Cubic Be15Gd6Pd8 from first principles

The starting structure is that of Be15Zr6Pd8 (Fm-3m), with Zr replaced by Gd.

VASP relaxed the atoms and the lattice in PBE+U, with PBE PAW potentials (Be, Pd, Gd), a 520 eV cutoff, Gaussian smearing of 0.1 eV, U = 6 eV on Gd f and 4×4×4 k-points along the computed cell's own vectors. The spins are collinear and spin–orbit coupling is left out, so no moment has an orbital part. An atom's moment is the part within a sphere round it, so the atoms' moments needn't add up to the cell's. In a test, a search of spin orders like the one below ended with antiparallel spins for three in four known antiferromagnets, and with parallel ones for seven in eight ferromagnets.

Computing times, on virtual CPUs of a shared Intel Xeon server
Method | k-points | Work | Runs | Total CPU time
PBE+U (VASP) | 4×4×4 | 1 cell of 29 atoms, relaxed | 5 | 17 h
A total includes any relaxation, mostly from another method's geometry, and further runs for band edges, spin states, other properties or references, whose cells and meshes can differ.

The PBE+U formation energy is against the pure elements, each relaxed by the same method, and has no fitted corrections. In a test on known compounds, such values lay typically 0.05 eV per atom from measured enthalpies, and over 0.18 in one case of ten. It doesn't show whether the crystal is stable against other compounds.

Property | Method and value
Net spin moment of the 29-atom cell | PBE+U gives 45.55 μB
Formation energy | PBE+U gives −0.333 eV/atom
Volume | PBE+U gives 14.67 Å³ per atom

In PBE+U the state given has parallel spins, and no gap or one of under 0.1 eV. Its spins started with sizes of 7 μB on Gd. The crystal was first relaxed from a start with parallel spins, and two other patterns of signs were then tried at that geometry. The first state is the one given. The nearest other had antiparallel spins that don't cancel, with a net moment of 30.77 μB for this cell, and lay 6 meV per atom of Gd above it. So small a difference leaves the true order open. The relaxation kept the symmetry of the atoms and their starting spins. Any distortions of under 0.02 Å were then averaged out.

The crystal is cubic (Fm-3m). Its 29-atom cell in extended XYZ format, in Å:
29
Lattice="0 5.969 5.969 5.969 0 5.969 5.969 5.969 0" pbc="T T T"
Be 9.753 9.753 9.753
Be 2.185 2.185 2.185
Be 8.154 8.154 9.753
Be 8.154 9.753 8.154
Be 3.784 3.784 2.185
Be 3.784 2.185 3.784
Be 9.753 8.154 8.154
Be 2.185 3.784 3.784
Be 5.969 2.985 2.985
Be 0 2.985 2.985
Be 2.985 5.969 2.985
Be 2.985 0 2.985
Be 2.985 2.985 5.969
Be 2.985 2.985 0
Be 5.969 5.969 5.969
Pd 7.491 7.491 7.491
Pd 4.447 4.447 4.447
Pd 4.447 4.447 7.491
Pd 4.447 7.491 4.447
Pd 7.491 7.491 4.447
Pd 7.491 4.447 7.491
Pd 7.491 4.447 4.447
Pd 4.447 7.491 7.491
Gd 9.483 5.969 5.969
Gd 2.455 5.969 5.969
Gd 5.969 9.483 5.969
Gd 5.969 2.455 5.969
Gd 5.969 5.969 9.483
Gd 5.969 5.969 2.455

Spin moments in μB, in the same order of atoms:
PBE+U: −0.01 −0.01 −0.01 −0.01 −0.01 −0.01 −0.01 −0.01 0.04 0.04 0.04 0.04 0.04 0.04 0.03 0.06 0.06 0.06 0.06 0.06 0.06 0.06 0.06 6.99 6.99 6.99 6.99 6.99 6.99